Orthorhombic Ti3Pd2PtGe2Si from first principles

Ti3Pd2PtGe2Si was derived from Ti3Pd3Ge2Si (P-62m) by replacing 33.3% of the Pd by Pt in an ordered pattern.

How was it computed?
We optimised the atoms and lattice with plane-wave r2SCAN in VASP, keeping the symmetry. We then ran the hybrid HSE06 (VASP) on the result. For comparison we relaxed it with PBEsol (VASP).

Computing times, on virtual CPUs of a shared Intel Xeon server
Method | k-points | One run
r2SCAN (VASP) | 6×6×9 | not given
r2SCAN (GPAW) | 6×6×9 | 4.5 min on 8 CPUs
PBEsol (VASP) | 6×6×9 | not given
r2SCAN-L (VASP) | 6×6×9 | not given
MS2 (VASP) | 6×6×9 | not given
HSE06 (VASP) | 6×6×8 | not given
HSE12s (VASP) | 6×6×8 | not given
One run is the wall time to compute the 9-atom cell from scratch, at fixed geometry with those k-points, plus any analysis of its bands, orbitals and charges, which differs between methods. HSE06 (VASP) takes its exact exchange from every second k-point along each axis.

HSE06 tends to make a metal's bands too wide and its moments too large, so a GGA is often nearer to measurement. The density of states is a broadened average over interpolated bands, and can be 20% or more from the value at the Fermi level itself. A review of the runs doubts the density of states, as the average over energy may be far from the value at the Fermi level itself, and can even change the other way.

Where are the atoms?
data_Ti3Pd2PtGe2Si
_symmetry_space_group_name_H-M 'Amm2'
_symmetry_Int_Tables_number 38
_cell_length_a 3.709
_cell_length_b 11.36
_cell_length_c 6.524
_cell_angle_alpha 90
_cell_angle_beta 90
_cell_angle_gamma 90
loop_
_atom_site_label
_atom_site_fract_x
_atom_site_fract_y
_atom_site_fract_z
Si1 0 0 0.9999
Ti1 0 0 0.4126
Ti2 0 0.2953 0.2949
Ge1 0.5 0.1666 0.4991
Pt1 0.5 0 0.7482
Pd1 0.5 0.1268 0.1256

What is known of its stability?
At 0 K, the machine-learned potential PET-OMat-S finds no imaginary vibration in a supercell of 72 atoms. Its r2SCAN energy of mixing from Ti3Pd3Ge2Si and Ti3Pt3Ge2Si in the P-62m structure is −5 meV/atom.

What does the calculation predict?
Method | Formation energy (eV/atom) | Volume per atom (Å³) | Density of states within 0.4 eV of E_F (states/eV per atom)
r2SCAN | −0.816 | 15.27 | 0.59
HSE06 | n/a | n/a | 0.39
PBEsol | −0.841 | 14.98 | 0.65

It has no band gap in r2SCAN, and the states at the Fermi level are mainly Ti d. It has none in HSE06 or HSE12s either.